Relaxed structures: Zr2FeZn

Superlattices of Zr2FeZn and Zr2MnZn were built with (110) interfaces. Each has n planes of Fe and then n of Mn, and n was varied. Each stands free: its atoms and lattice relaxed, so the two kinds of layer share one in-plane lattice. The two pure crystals are given unstrained, in the same structure.

Zr2FeZn (P4/mmm), spin-polarized, relaxed in PBEsol (GPAW):
{"group": "P4/mmm", "cell": {"a": 3.201, "c": 6.503}, "sites": [["Fe", "1c", 0.5, 0.5, 0], ["Zn", "1d", 0.5, 0.5, 0.5], ["Zr", "2g", 0, 0, 0.2354]]}

Zr2FeZn (P4/mmm), spin-polarized, relaxed in AM05 (VASP):
{"group": "P4/mmm", "cell": {"a": 3.198, "c": 6.516}, "sites": [["Fe", "1c", 0.5, 0.5, 0], ["Zn", "1d", 0.5, 0.5, 0.5], ["Zr", "2g", 0, 0, 0.2345]]}

Zr2FeZn (P4/mmm), spin-polarized, relaxed in MS1 (VASP):
{"group": "P4/mmm", "cell": {"a": 3.265, "c": 6.552}, "sites": [["Fe", "1c", 0.5, 0.5, 0], ["Zn", "1d", 0.5, 0.5, 0.5], ["Zr", "2g", 0, 0, 0.2346]]}

Zr4MnFeZn2 (P4/mmm), 1 + 1 superlattice, relaxed in PBEsol (GPAW):
{"group": "P4/mmm", "cell": {"a": 4.509, "c": 6.548}, "sites": [["Fe", "1c", 0.5, 0.5, 0], ["Mn", "1a", 0, 0, 0], ["Zn", "1b", 0, 0, 0.5], ["Zn", "1d", 0.5, 0.5, 0.5], ["Zr", "4i", 0, 0.5, 0.2351]]}

Zr4MnFeZn2 (P4/mmm), 1 + 1 superlattice, relaxed in AM05 (VASP):
{"group": "P4/mmm", "cell": {"a": 4.508, "c": 6.557}, "sites": [["Fe", "1c", 0.5, 0.5, 0], ["Mn", "1a", 0, 0, 0], ["Zn", "1b", 0, 0, 0.5], ["Zn", "1d", 0.5, 0.5, 0.5], ["Zr", "4i", 0, 0.5, 0.2345]]}

Zr4MnFeZn2 (P4/mmm), 1 + 1 superlattice, relaxed in MS1 (VASP):
{"group": "P4/mmm", "cell": {"a": 4.565, "c": 6.577}, "sites": [["Fe", "1c", 0.5, 0.5, 0], ["Mn", "1a", 0, 0, 0], ["Zn", "1b", 0, 0, 0.5], ["Zn", "1d", 0.5, 0.5, 0.5], ["Zr", "4i", 0, 0.5, 0.2359]]}

Zr4MnFeZn2 (Pmma), 2 + 2 superlattice, relaxed in PBEsol (GPAW):
{"group": "Pmma", "cell": {"a": 4.51, "b": 6.544, "c": 9.021}, "sites": [["Fe", "2e", 0.25, 0, 0.1237], ["Mn", "2e", 0.25, 0, 0.6266], ["Zn", "2f", 0.25, 0.5, 0.1253], ["Zn", "2f", 0.25, 0.5, 0.6248], ["Zr", "4k", 0.25, 0.2348, 0.3754], ["Zr", "4k", 0.25, 0.2355, 0.8745]]}

Zr2MnZn (P4/mmm), relaxed in PBEsol (GPAW):
{"group": "P4/mmm", "cell": {"a": 3.211, "c": 6.493}, "sites": [["Mn", "1c", 0.5, 0.5, 0], ["Zn", "1d", 0.5, 0.5, 0.5], ["Zr", "2g", 0, 0, 0.233]]}

Zr2MnZn (P4/mmm), relaxed in AM05 (VASP):
{"group": "P4/mmm", "cell": {"a": 3.211, "c": 6.501}, "sites": [["Mn", "1c", 0.5, 0.5, 0], ["Zn", "1d", 0.5, 0.5, 0.5], ["Zr", "2g", 0, 0, 0.2324]]}

Zr2MnZn (P4/mmm), relaxed in MS1 (VASP):
{"group": "P4/mmm", "cell": {"a": 3.26, "c": 6.528}, "sites": [["Mn", "1c", 0.5, 0.5, 0], ["Zn", "1d", 0.5, 0.5, 0.5], ["Zr", "2g", 0, 0, 0.2331]]}
